Relaxed structures: AlB2

In AlB2, one B atom in 36 was replaced by O or F. All runs used one cell of 54 atoms, in which the atoms and the lattice relaxed.

O substituting for B in AlB2 (P6/mmm), 1 in 36, relaxed in r2SCAN:
54
Lattice="4.5342 -2.6178 6.5739 -0.0201 -5.2035 -6.5473 4.4963 2.6192 -6.5473" pbc="T T T"
Al 4.472 -2.74 -9.726
B 1.481 -4.332 -8.269
B 4.499 -4.348 -8.161
B 7.507 -4.34 -8.241
B 2.977 -3.471 -8.17
B 6.01 -3.463 -8.2
B 3.002 -1.72 -8.232
B 4.496 0.867 -8.232
B 6.02 -1.738 -8.03
B 4.502 -0.861 -8.01
Al 4.45 -2.577 -6.499
Al 5.962 0.042 -6.499
B 7.348 -4.364 -5.124
B 1.451 -4.315 -4.994
B 5.92 -3.441 -4.969
B 4.442 -4.316 -4.932
B 2.959 -3.462 -4.92
B 2.957 -1.719 -4.9
B 5.959 -1.702 -4.88
B 4.458 -0.836 -4.869
B 4.472 0.906 -4.9
O 0.551 -3.795 -3.914
Al 7.824 -2.779 -3.583
Al 3.018 -5.219 -3.317
Al 6.038 -5.166 -3.34
Al 4.567 -2.603 -3.264
Al 2.984 0.015 -3.287
Al 6.043 -0.047 -3.264
Al 1.617 -2.515 -3.179
B 4.513 -6.082 -1.725
B 4.521 -4.343 -1.694
B 3.013 -3.485 -1.652
B 6.024 -3.478 -1.655
B 7.529 -0.871 -1.655
B 3.023 -1.734 -1.614
B 6.026 -1.741 -1.63
B 1.503 -0.855 -1.622
B 4.519 -0.871 -1.65
Al 4.471 -7.716 0.014
Al 5.907 -5.23 0.014
Al 4.495 -2.558 -0.028
Al 7.495 -2.589 0.001
Al 3.004 0.004 -0.036
Al 5.968 -0.007 -0.028
Al 3.101 -5.267 0.055
B 4.462 -4.194 1.423
B 5.985 -3.453 1.63
B 2.949 -3.419 1.578
B 2.968 -1.701 1.615
B 4.491 -0.855 1.592
B 1.486 -0.844 1.627
B 7.488 -0.849 1.63
B 6.006 -1.729 1.654
Al 4.502 -2.658 3.207

O substituting for B in AlB2 (P6/mmm), 1 in 36, relaxed in PBEsol:
54
Lattice="4.5211 -2.6102 6.5497 -0.0003 -5.2134 -6.5467 4.5148 2.6069 -6.5467" pbc="T T T"
Al 4.46 -2.716 -9.742
B 1.497 -4.34 -8.269
B 7.526 -4.35 -8.258
B 4.519 -4.357 -8.179
B 2.996 -3.484 -8.177
B 6.026 -3.473 -8.211
B 3.017 -1.735 -8.218
B 4.516 0.861 -8.218
B 6.036 -1.747 -8.059
B 4.519 -0.872 -8.037
Al 4.488 -2.598 -6.517
Al 5.999 0.018 -6.517
B 7.4 -4.372 -5.118
B 1.508 -4.347 -4.997
B 5.969 -3.458 -4.974
B 4.487 -4.338 -4.948
B 3.006 -3.478 -4.94
B 2.986 -1.74 -4.905
B 5.983 -1.717 -4.897
B 4.484 -0.851 -4.881
B 4.504 0.89 -4.905
O 0.6 -3.822 -3.962
Al 7.638 -2.673 -3.455
Al 6.036 -5.19 -3.353
Al 3.017 -5.218 -3.334
Al 4.544 -2.612 -3.286
Al 2.997 0.007 -3.29
Al 6.038 -0.023 -3.286
Al 1.572 -2.505 -3.195
B 4.514 -6.082 -1.754
B 4.52 -4.343 -1.711
B 3.011 -3.483 -1.665
B 6.027 -3.484 -1.672
B 6.034 -1.746 -1.654
B 4.525 -0.875 -1.67
B 7.536 -0.872 -1.672
B 3.023 -1.735 -1.633
B 1.505 -0.853 -1.631
Al 4.49 -7.728 -0.01
Al 3.109 -5.271 0.031
Al 5.928 -5.238 -0.01
Al 4.507 -2.574 -0.048
Al 7.515 -2.601 -0.01
Al 3.011 -0.001 -0.048
Al 5.987 -0.01 -0.048
B 4.476 -4.223 1.429
B 5.997 -3.473 1.619
B 2.969 -3.441 1.573
B 2.991 -1.717 1.599
B 6.02 -1.738 1.635
B 1.505 -0.865 1.606
B 4.509 -0.866 1.574
B 7.511 -0.851 1.619
Al 4.502 -2.633 3.193

O substituting for B in AlB2 (P6/mmm), 1 in 36, relaxed in HSE06:
54
Lattice="4.5377 -2.6198 6.5768 -0.0276 -5.1969 -6.5408 4.4869 2.6223 -6.5408" pbc="T T T"
Al 4.469 -2.724 -9.713
B 1.472 -4.326 -8.261
B 4.489 -4.342 -8.152
B 7.494 -4.332 -8.225
B 2.968 -3.466 -8.163
B 5.999 -3.459 -8.183
B 2.993 -1.718 -8.217
B 4.489 0.873 -8.217
B 6.008 -1.732 -8.031
B 4.492 -0.856 -8.016
Al 4.439 -2.573 -6.49
Al 5.952 0.048 -6.49
B 7.333 -4.359 -5.106
B 1.437 -4.305 -4.987
B 5.905 -3.435 -4.961
B 4.431 -4.31 -4.921
B 2.951 -3.455 -4.909
B 2.948 -1.714 -4.894
B 5.948 -1.697 -4.877
B 4.448 -0.831 -4.862
B 4.463 0.91 -4.894
O 0.54 -3.787 -3.919
Al 7.811 -2.773 -3.567
Al 3.005 -5.21 -3.31
Al 6.027 -5.163 -3.33
Al 4.565 -2.6 -3.257
Al 2.982 0.016 -3.283
Al 6.038 -0.047 -3.257
Al 1.611 -2.525 -3.172
B 4.507 -6.078 -1.714
B 4.517 -4.34 -1.684
B 3.012 -3.482 -1.642
B 6.02 -3.478 -1.646
B 3.022 -1.733 -1.611
B 6.023 -1.74 -1.626
B 1.503 -0.854 -1.623
B 4.518 -0.871 -1.644
B 7.526 -0.869 -1.646
Al 4.467 -7.709 0.031
Al 5.899 -5.227 0.031
Al 4.491 -2.56 -0.022
Al 7.492 -2.588 0.011
Al 2.997 0.007 -0.032
Al 5.967 -0.004 -0.022
Al 3.094 -5.262 0.068
B 4.459 -4.188 1.435
B 2.945 -3.413 1.58
B 5.983 -3.45 1.636
B 2.966 -1.699 1.619
B 4.49 -0.855 1.595
B 7.483 -0.851 1.636
B 1.485 -0.844 1.632
B 6.005 -1.73 1.66
Al 4.502 -2.655 3.211

F substituting for B in AlB2 (P6/mmm), 1 in 36, relaxed in r2SCAN:
{"group": "R3m", "cell": {"a": 9.039, "c": 19.753}, "sites": [["Al", "9b", 0.0956, 0.5478, 0.5557], ["Al", "9b", 0.1033, 0.2066, 0.0537], ["Al", "9b", 0.1053, 0.2105, 0.7229], ["Al", "9b", 0.1077, 0.5539, 0.2231], ["Al", "9b", 0.1106, 0.5553, 0.8896], ["Al", "9b", 0.1107, 0.2215, 0.3896], ["B", "3a", 0, 0, 0.1437], ["B", "3a", 0, 0, 0.3086], ["B", "3a", 0, 0, 0.4728], ["B", "3a", 0, 0, 0.6366], ["B", "3a", 0, 0, 0.7983], ["B", "9b", 0.2112, 0.4224, 0.6554], ["B", "9b", 0.2212, 0.1106, 0.3074], ["B", "9b", 0.2214, 0.1107, 0.1416], ["B", "9b", 0.2216, 0.1108, 0.8044], ["B", "9b", 0.222, 0.4439, 0.1389], ["B", "9b", 0.222, 0.4441, 0.3018], ["B", "18c", 0.0002, 0.3322, 0.1394], ["B", "18c", 0.0007, 0.3338, 0.639], ["F", "3a", 0, 0, 0.9173]]}

F substituting for B in AlB2 (P6/mmm), 1 in 36, relaxed in PBEsol:
{"group": "R3m", "cell": {"a": 9.044, "c": 19.733}, "sites": [["Al", "9b", 0.0963, 0.5482, 0.5554], ["Al", "9b", 0.1041, 0.2082, 0.0539], ["Al", "9b", 0.106, 0.212, 0.7235], ["Al", "9b", 0.1082, 0.5541, 0.223], ["Al", "9b", 0.1108, 0.5554, 0.8895], ["Al", "9b", 0.1109, 0.2217, 0.3895], ["B", "3a", 0, 0, 0.1436], ["B", "3a", 0, 0, 0.3082], ["B", "3a", 0, 0, 0.4729], ["B", "3a", 0, 0, 0.6372], ["B", "3a", 0, 0, 0.7995], ["B", "9b", 0.2113, 0.4227, 0.6544], ["B", "9b", 0.2209, 0.1105, 0.3072], ["B", "9b", 0.2214, 0.1107, 0.1413], ["B", "9b", 0.2216, 0.1108, 0.805], ["B", "9b", 0.222, 0.444, 0.1388], ["B", "9b", 0.2221, 0.4442, 0.3021], ["B", "18c", 0.0001, 0.3338, 0.6389], ["B", "18c", 0.0003, 0.3323, 0.1391], ["F", "3a", 0, 0, 0.9195]]}

F substituting for B in AlB2 (P6/mmm), 1 in 36, relaxed in HSE06:
{"group": "R3m", "cell": {"a": 9.039, "c": 19.7}, "sites": [["Al", "9b", 0.0968, 0.5484, 0.556], ["Al", "9b", 0.1029, 0.2058, 0.0531], ["Al", "9b", 0.1059, 0.2118, 0.723], ["Al", "9b", 0.1083, 0.5542, 0.2233], ["Al", "9b", 0.1108, 0.5554, 0.8896], ["Al", "9b", 0.1109, 0.2218, 0.3895], ["B", "3a", 0, 0, 0.1435], ["B", "3a", 0, 0, 0.3085], ["B", "3a", 0, 0, 0.4728], ["B", "3a", 0, 0, 0.6369], ["B", "3a", 0, 0, 0.7987], ["B", "9b", 0.2113, 0.4225, 0.6548], ["B", "9b", 0.2211, 0.1105, 0.3074], ["B", "9b", 0.2216, 0.1108, 0.8044], ["B", "9b", 0.2216, 0.1108, 0.1416], ["B", "9b", 0.2219, 0.4438, 0.3019], ["B", "9b", 0.222, 0.444, 0.1391], ["B", "18c", 0.0001, 0.3331, 0.6391], ["B", "18c", 0.0003, 0.3322, 0.1394], ["F", "3a", 0, 0, 0.9176]]}
